Orthorhombic Na5LiS6 from first principles

The starting structure is that of NaS (P-62m), with 1/6 of the Na replaced by Li in one ordered arrangement.

PBE: plane-wave DFT (our DFT code), gave the structure
HSE06@PBE: hybrid DFT (GPAW), at the PBE geometry
PET-OMat-S: machine-learned potential, relaxed for itself
r2SCAN: meta-GGA DFT (our DFT code), relaxed for itself

A machine-learned potential finds that this structure, once disturbed, distorts and gains at least 5 meV per atom. The formation energy's elemental references include the S8 molecule.

The crystal is orthorhombic, Amm2 (No. 38), with a = 5.317 Å, b = 13.130 Å, c = 7.578 Å. Its sites are Li 2b (1/2, 0, 0.342); Na 4d (0, 0.1591, 0.154), 2a (0, 0, 0.695), 4e (1/2, 0.3222, 0.322); S 4c (0.299, 0, 0.014), 8f (0.204, 0.1610, 0.496). Na has 6 S at 2.81 to 2.95 Å; Li has 6 S at 2.71 to 2.88 Å.

Band gap (eV): PBE gives 0.71, HSE06@PBE gives 1.74, r2SCAN gives 1.07
Formation energy (eV/atom): PBE gives −0.836, PET-OMat-S gives −0.835, r2SCAN gives −1.011
Volume per atom (Å³): PBE gives 22.04, PET-OMat-S gives 21.99, r2SCAN gives 21.48
Harmonic-mean electron mass (m_e): PBE gives 0.367, r2SCAN gives 0.376
Harmonic-mean hole mass (m_e): PBE gives 1.01, r2SCAN gives 0.97
Mean electronic permittivity: PBE gives 3.87
Highest TO phonon at Γ (cm⁻¹): PBE gives 470, PET-OMat-S gives 467

In PBE the gap is indirect; the valence edge is mainly S p; the conduction edge is mainly S p.

At 0 K, PBE finds it unstable, with imaginary vibration at the zone centre (down to 72i cm⁻¹).

Computing times, on virtual CPUs of a shared Intel Xeon (Granite Rapids) server
Method | k-points | One run
PBE (our DFT code) | 5×4×4 | 61 s on 1 CPU
r2SCAN (our DFT code) | 5×4×4 | 68 s on 1 CPU
HSE06@PBE (GPAW) | 3×2×2 | not given
PET-OMat-S | n/a | under 1 s on 1 CPU
One run is the wall time to compute the 12-atom cell from scratch, at fixed geometry with those k-points, plus any analysis of its bands, orbitals and charges, which differs between methods.